Crystal record: KNaBeGeF6 (R3)

This crystal was built from K2BeGeCl6 (R3) by replacing 50% of the K by Na in an ordered pattern, then replacing Cl by F.

Method
r2SCAN: meta-GGA DFT (VASP), gave the structure
PBEsol: plane-wave DFT (GPAW), relaxed for itself
PET-MAD-S 1.6+D3(BJ): machine-learned potential, relaxed for itself

Computing times, on virtual CPUs of a shared Intel Xeon server
Method | k-points | One run
r2SCAN (VASP) | 6×6×6 | not given
r2SCAN (GPAW) | 6×6×6 | 5 min on 6 CPUs
PBEsol (GPAW) | 6×6×6 | 3.7 min on 2 CPUs
revM06 (VASP) | 3×3×3 | not given
PET-MAD-S 1.6+D3(BJ) | n/a | under 1 s on 1 CPU
One run is the wall time to compute the 10-atom cell from scratch, at fixed geometry with those k-points, plus any analysis of its bands, orbitals and charges, which differs between methods.

Structure
data_KNaBeGeF6
_symmetry_space_group_name_H-M 'R3'
_symmetry_Int_Tables_number 146
_cell_length_a 5.543
_cell_length_b 5.543
_cell_length_c 17.933
_cell_angle_alpha 90
_cell_angle_beta 90
_cell_angle_gamma 120
loop_
_atom_site_label
_atom_site_fract_x
_atom_site_fract_y
_atom_site_fract_z
Be1 0 0 0.2606
F1 0.6633 0.0453 0.0531
F2 0.2845 0.0474 0.2522
Na1 0 0 0.9874
K1 0 0 0.5123
Ge1 0 0 0.773

Stability
At 0 K, PET-MAD-S 1.6+D3(BJ) finds a vibration that is very soft or unstable.

Properties
Method | Band gap (eV) | Formation energy (eV/atom) | Volume per atom (Å³) | Bulk modulus (GPa)
r2SCAN | 5.31 | −2.897 | 15.91 | n/a
PBEsol | 4.81 | −2.667 | 16.10 | n/a
PET-MAD-S 1.6+D3(BJ) | n/a | −2.916 | 15.76 | 24

In r2SCAN the gap is indirect; the valence edge is mainly F p and Ge s; the conduction edge is mainly Ge p and F p. revM06 typically makes a semiconductor's gap 1.3 eV too wide. The hybrid revM06 in the program VASP disagrees on the band gap, giving 7.66 eV. The hybrid HSE06 in the program VASP has no result, as it relaxes the crystal to another structure.